Relaxed structures: Ag3AsS4

In Ag3AsS4, one S atom in 32 was replaced by Se or Bi. All runs used one cell of 64 atoms, in which the atoms and the lattice relaxed.

Ag3AsS4 (I-42m), relaxed in r2SCAN+D3(BJ):
{"group": "I-42m", "cell": {"a": 5.689, "c": 11.022}, "sites": [["Ag", "2a", 0, 0, 0], ["Ag", "4d", 0, 0.5, 0.25], ["As", "2b", 0, 0, 0.5], ["S", "8i", 0.2228, 0.2228, 0.6151]]}

Se substituting for S in Ag3AsS4 (I-42m), 1 in 32, relaxed in HSE06:
64
Lattice="-11.5398 0.0137 -0.004 -0.0137 11.5398 -0.004 5.7592 5.7669 -11.148" pbc="T T T"
Ag 5.712 5.814 -11.11
S -4.133 7.394 -9.876
S 1.625 7.377 -9.884
S -1.615 9.915 -9.895
S 4.149 9.901 -9.884
S -4.119 13.112 -9.896
S 1.611 13.141 -9.895
S -1.586 15.645 -9.896
S 4.132 15.659 -9.876
Ag -2.714 5.841 -8.445
Ag 2.94 5.785 -8.368
Ag -5.798 8.6 -8.372
Ag -0.004 8.625 -8.378
Ag 2.901 11.53 -8.378
Ag -5.855 14.253 -8.449
Ag -2.85 11.506 -8.339
Ag 0.02 14.376 -8.339
Se -4.497 4.497 -6.985
S 1.243 4.547 -6.871
S -4.561 10.296 -6.875
S 1.234 10.292 -6.871
S -7.089 7.089 -6.787
S -1.274 7.086 -6.791
S -7.099 12.814 -6.795
S -1.284 12.81 -6.82
Ag -2.895 2.895 -5.571
Ag 2.826 2.953 -5.558
As -5.805 5.805 -5.563
As -0.008 5.786 -5.567
Ag -2.966 8.713 -5.562
As -5.8 11.548 -5.571
As -0.013 11.539 -5.573
Ag 2.808 8.718 -5.548
S -7.038 4.516 -4.29
S -1.25 4.5 -4.302
S -4.516 7.038 -4.29
S 1.266 7.023 -4.287
S -7.037 10.273 -4.291
S -1.261 10.263 -4.305
S -4.513 12.789 -4.306
S 1.263 12.788 -4.305
Ag -5.74 2.889 -2.801
Ag 0.026 2.874 -2.793
Ag -8.676 5.738 -2.778
Ag -2.889 5.74 -2.801
Ag -5.738 8.676 -2.778
Ag 0.035 8.669 -2.78
Ag -8.682 11.505 -2.784
Ag -2.888 11.514 -2.797
S -1.635 1.635 -1.286
S -7.419 1.654 -1.305
S -4.162 4.162 -1.256
S -7.418 7.418 -1.316
S -1.654 7.419 -1.305
S -9.952 4.172 -1.245
S -9.946 9.946 -1.219
S -4.172 9.952 -1.245
Ag -5.823 0.065 -0.007
As -8.664 2.909 -0.011
As -2.892 2.892 -0.007
Ag -5.817 5.817 -0.028
Ag -0.065 5.823 -0.007
As -8.658 8.658 -0.006
As -2.909 8.664 -0.011

Se substituting for S in Ag3AsS4 (I-42m), 1 in 32, relaxed in PBEsol:
64
Lattice="-11.2718 0.0101 0.0021 -0.0101 11.2718 0.0021 5.6329 5.6289 -11.0601" pbc="T T T"
Ag 5.62 5.641 -11.044
S -4.095 7.179 -9.77
S 1.544 7.16 -9.768
S -1.536 9.735 -9.773
S 4.101 9.718 -9.768
S -4.075 12.763 -9.78
S 1.527 12.798 -9.773
S -1.502 15.336 -9.78
S 4.083 15.356 -9.77
Ag -2.669 5.715 -8.38
Ag -5.725 13.941 -8.378
Ag 2.846 5.636 -8.293
Ag -5.646 8.426 -8.291
Ag 0.007 8.446 -8.313
Ag -2.805 11.244 -8.269
Ag 2.815 11.254 -8.313
Ag 0.017 14.067 -8.269
Se -4.323 4.323 -6.926
S 1.276 4.375 -6.825
S -6.951 6.951 -6.785
S -1.274 6.962 -6.786
S -4.385 9.996 -6.823
S 1.272 9.989 -6.827
S -6.972 12.546 -6.784
S -1.279 12.541 -6.812
Ag 2.802 2.851 -5.515
As -0.004 5.646 -5.52
As -5.662 5.662 -5.512
Ag -2.861 8.47 -5.513
Ag 2.785 8.477 -5.509
As -5.656 11.275 -5.518
As 0 11.262 -5.525
Ag -2.787 14.048 -5.489
S -6.935 4.378 -4.215
S -1.278 4.363 -4.223
S -4.378 6.935 -4.215
S 1.274 6.92 -4.222
S -6.93 9.998 -4.22
S -1.286 9.983 -4.237
S -4.373 12.55 -4.221
S 1.278 12.548 -4.237
Ag -5.639 2.833 -2.771
Ag 0.001 2.803 -2.773
Ag -2.833 5.639 -2.771
Ag 0.002 8.464 -2.753
Ag -8.474 11.27 -2.751
Ag -2.813 11.271 -2.771
Ag -8.479 5.643 -2.743
Ag -5.643 8.479 -2.743
S -1.54 1.54 -1.291
S -7.185 1.556 -1.3
S -9.76 4.109 -1.284
S -4.104 4.104 -1.29
S -7.181 7.181 -1.297
S -1.556 7.185 -1.3
S -9.75 9.75 -1.265
S -4.109 9.76 -1.284
Ag -5.651 0.034 -0.006
As -8.462 2.839 -0.007
As -2.822 2.822 -0.004
Ag -5.645 5.645 -0.007
Ag -0.034 5.651 -0.006
As -8.456 8.456 0.001
As -2.839 8.462 -0.007

Se substituting for S in Ag3AsS4 (I-42m), 1 in 32, relaxed in r2SCAN:
64
Lattice="-11.4702 0.0149 -0.001 -0.0149 11.4702 -0.001 5.7267 5.7287 -11.1049" pbc="T T T"
Ag 5.675 5.781 -11.058
S -4.116 7.326 -9.822
S 1.603 7.312 -9.835
S -1.582 9.868 -9.849
S 4.144 9.852 -9.835
S -4.096 13 -9.842
S 1.587 13.037 -9.849
S -1.545 15.551 -9.842
S 4.129 15.572 -9.822
Ag -2.653 5.807 -8.421
Ag -5.822 14.123 -8.422
Ag 2.943 5.749 -8.339
Ag -5.764 8.527 -8.34
Ag -0.005 8.558 -8.347
Ag -2.816 11.419 -8.293
Ag 2.897 11.46 -8.347
Ag 0.037 14.271 -8.293
Se -4.463 4.463 -6.99
S 1.25 4.516 -6.863
S -4.531 10.22 -6.864
S 1.237 10.218 -6.863
S -7.072 7.072 -6.756
S -1.29 7.074 -6.758
S -7.089 12.76 -6.759
S -1.299 12.754 -6.791
As -0.014 11.47 -5.551
Ag -2.891 2.891 -5.542
Ag 2.796 2.949 -5.534
As -5.771 5.771 -5.542
As -0.01 5.755 -5.542
Ag -2.964 8.674 -5.535
Ag 2.779 8.677 -5.518
As -5.77 11.48 -5.543
S -7.01 4.471 -4.26
S -1.258 4.455 -4.272
S -4.471 7.01 -4.26
S 1.278 6.995 -4.254
S -7.01 10.192 -4.255
S -1.268 10.179 -4.278
S -4.47 12.729 -4.273
S 1.276 12.724 -4.278
Ag 0.03 2.848 -2.787
Ag -5.705 2.868 -2.787
Ag -8.624 5.692 -2.76
Ag -2.868 5.705 -2.787
Ag -5.692 8.624 -2.76
Ag 0.047 8.619 -2.766
Ag -8.634 11.423 -2.767
Ag -2.863 11.441 -2.788
S -7.364 1.629 -1.313
S -1.609 1.609 -1.293
S -4.155 4.155 -1.262
S -7.359 7.359 -1.325
S -1.629 7.364 -1.313
S -9.921 4.165 -1.242
S -9.91 9.91 -1.208
S -4.165 9.921 -1.242
Ag -5.796 0.071 0
As -8.616 2.893 -0.01
As -2.876 2.876 -0.008
Ag -5.783 5.783 -0.033
Ag -0.071 5.796 0
As -8.605 8.605 -0.003
As -2.893 8.616 -0.01

Bi substituting for S in Ag3AsS4 (I-42m), 1 in 32, spin-polarized, relaxed in HSE06:
64
Lattice="-11.5648 0.0658 0.0029 -0.0658 11.5648 0.0029 5.7519 5.7471 -11.1527" pbc="T T T"
Ag -0.102 5.892 -11.126
As 2.838 8.661 -11.137
Ag 5.607 11.601 -11.126
Ag -5.862 5.862 -10.948
S -1.624 9.967 -9.899
S -4.082 13.057 -9.917
S 1.532 13.123 -9.899
S -1.558 15.581 -9.917
S -4.1 7.432 -9.837
S 1.603 7.383 -9.848
S 4.116 9.896 -9.848
S 4.067 15.599 -9.837
Ag -2.317 6.021 -8.713
Ag -6.087 13.882 -8.71
Ag 3.051 5.826 -8.391
Ag -5.892 8.514 -8.388
Ag -0.078 8.609 -8.348
Ag 2.89 11.577 -8.348
Ag -2.845 11.449 -8.242
Ag 0.05 14.344 -8.242
Bi -4.429 4.429 -7.459
S 1.214 4.629 -6.892
S 1.192 10.307 -6.857
S -4.695 10.35 -6.889
S -1.332 12.831 -6.765
S -1.367 7.12 -6.712
S -7.21 7.21 -6.686
S -7.186 12.932 -6.71
Ag -3.008 14.507 -5.653
As -5.845 5.845 -5.601
Ag 2.74 3.052 -5.504
As -0.055 5.795 -5.541
Ag -3.118 8.825 -5.501
Ag 2.735 8.764 -5.5
As -0.051 11.55 -5.548
As -5.861 11.62 -5.538
S -1.272 4.478 -4.286
S -7.086 4.581 -4.27
S 1.19 7.045 -4.25
S -4.581 7.086 -4.27
S -1.311 10.277 -4.283
S -4.543 12.837 -4.283
S 1.222 12.81 -4.283
S -7.111 10.375 -4.247
Ag -5.744 2.95 -2.855
Ag -2.95 5.744 -2.855
Ag 0.003 2.848 -2.771
Ag -8.746 5.781 -2.805
Ag -5.781 8.746 -2.805
Ag -2.914 11.562 -2.768
Ag -0.031 8.696 -2.729
Ag -8.761 11.595 -2.726
S -7.475 7.475 -1.365
S -7.436 1.744 -1.298
S -1.744 7.436 -1.298
S -1.627 1.627 -1.208
S -10.012 4.247 -1.223
S -4.174 4.174 -1.244
S -10.024 10.024 -1.161
S -4.247 10.012 -1.223
Ag -5.871 5.871 -0.056
As -8.691 3.003 -0.014
As -8.7 8.7 -0.04
As -3.003 8.691 -0.014

Bi substituting for S in Ag3AsS4 (I-42m), 1 in 32, spin-polarized, relaxed in PBEsol:
64
Lattice="-11.2811 0.1068 -0.0107 -0.1068 11.2811 -0.0107 5.5767 5.5976 -10.9927" pbc="T T T"
Ag -0.252 5.781 -10.914
Ag 5.393 11.426 -10.914
Ag 5.365 5.809 -10.702
S 1.485 7.144 -9.689
S 4.03 9.689 -9.689
S -1.549 9.778 -9.741
S -3.978 12.638 -9.715
S 1.396 12.723 -9.741
S -1.463 15.152 -9.715
S -4.019 7.15 -9.629
S 4.024 15.193 -9.629
Ag -2.155 5.852 -8.59
Ag -5.959 13.436 -8.601
Ag 3.135 5.781 -8.401
Ag -5.888 8.146 -8.412
Ag -0.16 8.329 -8.244
Ag 2.845 11.335 -8.244
Ag -2.793 11.003 -8.018
Ag 0.171 13.968 -8.018
Bi -4.316 4.316 -7.488
S 1.243 4.637 -6.925
S -4.744 10.038 -6.936
S 1.162 10.012 -6.864
S -1.405 12.579 -6.725
S -1.485 7.04 -6.6
S -7.144 7.144 -6.563
S -7.147 12.766 -6.611
Ag -2.919 2.919 -5.571
As -5.731 5.731 -5.566
Ag 2.523 3.06 -5.489
As -0.095 5.688 -5.47
Ag -3.167 8.758 -5.499
As -0.095 11.269 -5.512
As -5.794 11.376 -5.481
Ag 2.553 8.621 -5.349
S -1.299 4.287 -4.215
S -6.957 4.408 -4.226
S -4.408 6.957 -4.226
S -1.358 9.955 -4.227
S 1.219 12.532 -4.227
S -4.393 12.58 -4.226
S 1.176 6.907 -4.118
S -7.014 10.105 -4.128
Ag 0.064 2.787 -2.75
Ag -5.564 2.89 -2.836
Ag -8.552 5.585 -2.794
Ag -2.89 5.564 -2.836
Ag -5.585 8.552 -2.794
Ag -2.893 11.217 -2.761
Ag 0 8.546 -2.675
Ag -8.653 11.281 -2.686
S -7.311 7.311 -1.472
S -7.225 1.692 -1.364
S -1.692 7.225 -1.364
S -1.586 1.586 -1.294
S -9.866 4.248 -1.195
S -4.182 4.182 -1.245
S -4.248 9.866 -1.195
S -9.925 9.925 -1.075
Ag -5.833 5.833 -0.1
As -8.527 8.527 -0.064
As -2.882 2.882 -0.015
As -8.492 2.955 -0.027
As -2.955 8.492 -0.027

Bi substituting for S in Ag3AsS4 (I-42m), 1 in 32, spin-polarized, relaxed in r2SCAN:
64
Lattice="-11.4931 0.1393 -0.0114 -0.1393 11.4931 -0.0114 5.6656 5.6882 -11.0163" pbc="T T T"
Ag -0.313 5.974 -10.965
Ag 5.38 11.667 -10.965
Ag 5.423 5.931 -10.682
S -1.614 9.939 -9.803
S -4.105 12.933 -9.795
S 1.415 12.968 -9.803
S -1.579 15.458 -9.795
S 1.535 7.292 -9.733
S -4.081 7.358 -9.676
S 4.062 9.819 -9.733
S 3.996 15.435 -9.676
Ag -2.23 5.967 -8.595
Ag -6.106 13.723 -8.606
Ag 3.179 5.863 -8.39
Ag -6.002 8.314 -8.402
Ag -0.173 8.466 -8.279
Ag 2.888 11.527 -8.279
Ag -2.866 11.264 -8.094
Ag 0.09 14.22 -8.094
Bi -4.447 4.447 -7.455
S 1.191 4.712 -6.914
S 1.111 10.243 -6.867
S -4.851 10.302 -6.926
S -1.442 12.796 -6.702
S -1.472 7.143 -6.572
S -7.283 12.965 -6.583
S -7.273 7.273 -6.53
Ag -3.006 3.006 -5.593
As -5.858 5.858 -5.564
As -0.103 5.79 -5.484
As -0.131 11.485 -5.534
As -5.929 11.597 -5.496
Ag 2.556 3.148 -5.437
Ag -3.287 8.937 -5.449
Ag 2.55 8.803 -5.349
S -1.357 10.161 -4.258
S 1.193 12.711 -4.258
S -4.523 12.76 -4.255
S -1.267 4.384 -4.244
S -7.045 4.522 -4.228
S -4.522 7.045 -4.228
S -7.111 10.312 -4.157
S 1.181 6.972 -4.145
Ag -5.601 2.943 -2.85
Ag -2.943 5.601 -2.85
Ag 0.106 2.816 -2.758
Ag -8.723 5.637 -2.793
Ag -5.637 8.723 -2.793
Ag -2.955 11.388 -2.77
Ag 0.05 8.699 -2.705
Ag -8.838 11.444 -2.717
S -7.552 7.552 -1.519
S -7.44 1.805 -1.399
S -1.805 7.44 -1.399
S -1.658 1.658 -1.287
S -4.241 4.241 -1.183
S -10.047 4.322 -1.139
S -4.322 10.047 -1.139
S -10.109 10.109 -1.028
Ag -6.045 6.045 -0.12
As -8.716 8.716 -0.065
As -2.936 2.936 -0.014
As -8.656 3.042 -0.033
As -3.042 8.656 -0.033

Bi substituting for S in Ag3AsS4 (I-42m), 1 in 32, spin-polarized, relaxed in r2SCAN+D3(BJ):
64
Lattice="-11.4124 0.1366 -0.0125 -0.1366 11.4124 -0.0125 5.6255 5.6503 -10.8544" pbc="T T T"
Ag -0.326 5.992 -10.859
As 2.716 8.56 -10.858
Ag 5.284 11.601 -10.859
Ag 5.376 5.899 -10.395
S -1.541 9.894 -9.758
S 1.381 12.817 -9.758
S -4.069 12.816 -9.678
S -1.54 15.345 -9.678
S 1.517 7.232 -9.576
S 4.044 9.758 -9.576
S -4.038 7.351 -9.438
S 3.925 15.314 -9.438
Ag -2.162 5.915 -8.468
Ag -6.052 13.574 -8.481
Ag 3.176 5.887 -8.193
Ag -6.024 8.237 -8.206
Ag -0.191 8.436 -8.171
Ag 2.84 11.467 -8.171
Ag -2.827 11.115 -8.024
Ag 0.161 14.103 -8.024
Bi -4.474 4.474 -7.429
S -4.824 10.23 -6.859
S 1.183 4.688 -6.846
S 1.127 10.148 -6.756
S -1.434 12.71 -6.691
S -1.465 7.128 -6.456
S -7.265 12.877 -6.468
S -7.252 7.252 -6.287
Ag -3.007 3.007 -5.63
As -0.148 11.423 -5.497
As -0.117 5.742 -5.406
As -5.802 5.802 -5.445
As -5.879 11.53 -5.419
Ag 2.559 3.204 -5.335
Ag -3.341 8.853 -5.347
Ag 2.477 8.799 -5.076
S -1.303 4.307 -4.232
S -1.38 10.106 -4.234
S -4.444 12.715 -4.245
S 1.17 12.655 -4.234
S -6.899 4.395 -4.118
S -4.395 6.899 -4.118
S 1.172 6.831 -4.005
S -6.968 10.24 -4.018
Ag 0.227 8.794 -2.809
Ag -8.93 11.186 -2.821
Ag 0.066 2.801 -2.725
Ag -8.579 5.476 -2.729
Ag -5.476 8.579 -2.729
Ag -2.937 11.347 -2.737
Ag -5.585 2.697 -2.633
Ag -2.697 5.585 -2.633
S -7.598 7.598 -1.642
S -7.541 1.699 -1.433
S -1.699 7.541 -1.433
S -1.612 1.612 -1.227
S -4.193 4.193 -1.195
S -10.024 4.3 -1.109
S -4.3 10.024 -1.109
S -10.11 10.11 -0.928
Ag -6.081 6.081 -0.304
As -8.685 8.685 -0.073
As -8.621 3.021 -0.032
As -3.021 8.621 -0.032
